SnGe5C2 (R3m)

This crystal was derived from SnGe5Si2 (R3m; itself made from Ge by substitution) by replacing Si by C.

How was it computed?
r2SCAN: meta-GGA DFT (our DFT code), gave the structure
HSE06: hybrid DFT (our DFT code), relaxed for itself
PBEsol: plane-wave DFT (our DFT code), relaxed for itself
PET-MAD-S 1.6: machine-learned potential, relaxed for itself

Computing times, on virtual CPUs of a shared AMD EPYC server
Method | k-points | One run
r2SCAN (our DFT code) | 10×10×10 | 2.4 min on 1 CPU
PBEsol (our DFT code) | 10×10×10 | 95 s on 1 CPU
MS-PBEl (VASP) | 10×10×10 | not given
HSE06 (our DFT code) | 8×8×8 | 54 s on 12 CPUs
PET-MAD-S 1.6 | n/a | under 1 s on 1 CPU
One run is the wall time to compute the 8-atom cell from scratch, at fixed geometry with those k-points, plus any analysis of its bands, orbitals and charges, which differs between methods.

The formation energy's elemental references include diamond-cubic C. HSE06 tends to make a metal's bands too wide and its moments too large, so a GGA is often nearer to measurement. The density of states is a broadened average over interpolated bands, and can be 20% or more from the value at the Fermi level itself.

Where are the atoms?
The crystal is trigonal (R3m). Its primitive cell in extended XYZ format, in Å:
8
Lattice="1.8671 3.2339 0 -1.8671 3.2339 0 0 -2.1559 12.4214" pbc="T T T"
C 0 2.156 8.055
C 0 2.156 6.523
Ge 0 0 0.012
Ge 0 0 11.475
Ge 0 4.312 5.843
Ge 0 4.312 3.399
Ge 0 0 2.44
Sn 0 0 8.833

What does the calculation predict?
Formation energy (eV/atom): r2SCAN gives 0.523, HSE06 gives 0.574, PBEsol gives 0.520, PET-MAD-S 1.6 gives 0.516
Volume per atom (Å³): r2SCAN gives 18.75, HSE06 gives 18.60, PBEsol gives 18.60, PET-MAD-S 1.6 gives 18.67
Bulk modulus (GPa): PBEsol gives 79, PET-MAD-S 1.6 gives 80
Density of states at E_F (states/eV per atom): r2SCAN gives 0.07, HSE06 gives 0.06, PBEsol gives 0.11
Shear modulus (GPa): PBEsol gives 52, PET-MAD-S 1.6 gives 44
Debye temperature from elasticity (K): PBEsol gives 377, PET-MAD-S 1.6 gives 349

It has no band gap in r2SCAN, and the states at the Fermi level are mainly Ge p and C p. It has none in HSE06 either.

What is known of its stability?
At 0 K, r2SCAN finds no imaginary vibration at the zone centre. In r2SCAN it is unstable against its elements.